Relaxed structures: Al2PAs

One point defect at a time was put into Al2PAs: Al vacancy (next to 1 As and 3 P); As-on-P antisite; Al interstitial. The perfect cell has 28 atoms. Its lattice was held, and the atoms relaxed.

A neutral Al vacancy (next to 1 As and 3 P) in Al2PAs (R3m), 28-atom cell, spin-polarized, relaxed in PBE (VASP):
{"group": "R3", "cell": {"a": 10.507, "c": 19.465}, "sites": [["Al", "3a", 0, 0, 0.7902], ["Al", "9b", 0.0462, 0.8141, 0.4538], ["Al", "9b", 0.0465, 0.8081, 0.95], ["Al", "9b", 0.1415, 0.4297, 0.2837], ["Al", "9b", 0.1441, 0.4306, 0.7899], ["As", "3a", 0, 0, 0.4007], ["As", "9b", 0.047, 0.8084, 0.0774], ["As", "9b", 0.1434, 0.4286, 0.4116], ["P", "3a", 0, 0, 0.9121], ["P", "9b", 0.045, 0.8092, 0.5772], ["P", "9b", 0.1351, 0.4187, 0.911]]}

A neutral As-on-P antisite in Al2PAs (R3m), 28-atom cell, relaxed in PBE (VASP):
{"group": "R3", "cell": {"a": 10.507, "c": 19.465}, "sites": [["Al", "3a", 0, 0, 0.4259], ["Al", "3a", 0, 0, 0.9278], ["Al", "9b", 0.0477, 0.81, 0.5984], ["Al", "9b", 0.0492, 0.8044, 0.0936], ["Al", "9b", 0.1416, 0.4284, 0.4258], ["Al", "9b", 0.1432, 0.4285, 0.931], ["As", "3a", 0, 0, 0.0539], ["As", "3a", 0, 0, 0.5533], ["As", "9b", 0.0481, 0.8089, 0.2205], ["As", "9b", 0.1418, 0.4271, 0.5527], ["P", "9b", 0.0461, 0.8098, 0.7208], ["P", "9b", 0.1433, 0.4301, 0.0535]]}

A neutral Al interstitial in Al2PAs (R3m), 28-atom cell, spin-polarized, relaxed in PBE (VASP):
{"group": "R3", "cell": {"a": 10.507, "c": 19.465}, "sites": [["Al", "3a", 0, 0, 0.2335], ["Al", "3a", 0, 0, 0.3707], ["Al", "3a", 0, 0, 0.8546], ["Al", "9b", 0.0432, 0.8046, 0.522], ["Al", "9b", 0.0471, 0.8105, 0.0273], ["Al", "9b", 0.1287, 0.4092, 0.8502], ["Al", "9b", 0.1472, 0.43, 0.3581], ["As", "3a", 0, 0, 0.9816], ["As", "9b", 0.0509, 0.8096, 0.6483], ["As", "9b", 0.1432, 0.429, 0.9818], ["P", "3a", 0, 0, 0.49], ["P", "9b", 0.0488, 0.8133, 0.1498], ["P", "9b", 0.1557, 0.4293, 0.4799]]}
